Monoclinic BeZn4Se2Te3 from first principles

This crystal was derived from BeCd4Se2Te3 (Cm; itself made from CdTe by substitution) by replacing Cd by Zn.

HSE06: hybrid DFT (our DFT code), gave the structure
r2SCAN: meta-GGA DFT (our DFT code), relaxed for itself
SevenNet-l3i5: machine-learned potential, relaxed for itself

Computing times, on virtual CPUs of a shared AMD EPYC server
Method | k-points | One run
HSE06 (our DFT code) | 3×2×3 | 98 s on 1 CPU
r2SCAN (our DFT code) | 7×5×7 | 3.9 min on 1 CPU
r2SCAN+rVV10 (our DFT code) | 7×5×7 | 95 s on 2 CPUs
PBE0 (our DFT code) | 4×3×4 | 2.2 min on 2 CPUs
SevenNet-l3i5 | n/a | under 1 s on 1 CPU
One run is the wall time to compute the 10-atom cell from scratch, at fixed geometry with those k-points, plus any analysis of its bands, orbitals and charges, which differs between methods. Semilocal runs correct the energies, forces and stresses of HSE06 (our DFT code) and PBE0 (our DFT code) for a coarse k-mesh, and a single run's time leaves them out.

Spin-orbit coupling is left out of the properties listed below, though the crystal holds Te. The HSE06 k-mesh is coarse, which can put its gap about 0.1 eV off.

Band gap (eV): HSE06 gives 2.12, r2SCAN gives 1.69
Formation energy (eV/atom): HSE06 gives −0.684, r2SCAN gives −0.646, SevenNet-l3i5 gives −0.546
Volume per atom (Å³): HSE06 gives 25.18, r2SCAN gives 24.91, SevenNet-l3i5 gives 25.82
Bulk modulus (GPa): SevenNet-l3i5 gives 48
Harmonic-mean electron mass (m_e): r2SCAN gives 0.143
Harmonic-mean hole mass (m_e): r2SCAN gives 0.39

In HSE06 the gap is nearly direct. Local-orbital PBEsol in the program GPAW disagrees on the band gap, giving 1.07 eV. PBE0 typically makes a semiconductor's gap 0.5 eV too wide. The hybrid PBE0 in our DFT code disagrees on the band gap, giving 2.73 eV.

At 0 K, HSE06 finds no imaginary vibration at the zone centre.

The crystal is monoclinic (Cm). Its primitive cell in fractional coordinates:
a, b, c = 4.147, 5.863, 10.966 Å; α, β, γ = 105.63°, 100.9°, 90°
Be 0.0076 0.0256 0.0152
Se 0.6961 0.9358 0.3923
Se 0.0958 0.3339 0.1916
Zn 0.404 0.419 0.808
Zn 0.7969 0.81 0.5939
Zn 0.1908 0.1674 0.3815
Zn 0.6009 0.5817 0.2018
Te 0.5058 0.7906 0.0116
Te 0.9076 0.1501 0.8152
Te 0.2945 0.5359 0.589

Be has 1 Se at 2.23 and 3 Te at 2.46 to 2.48 Å.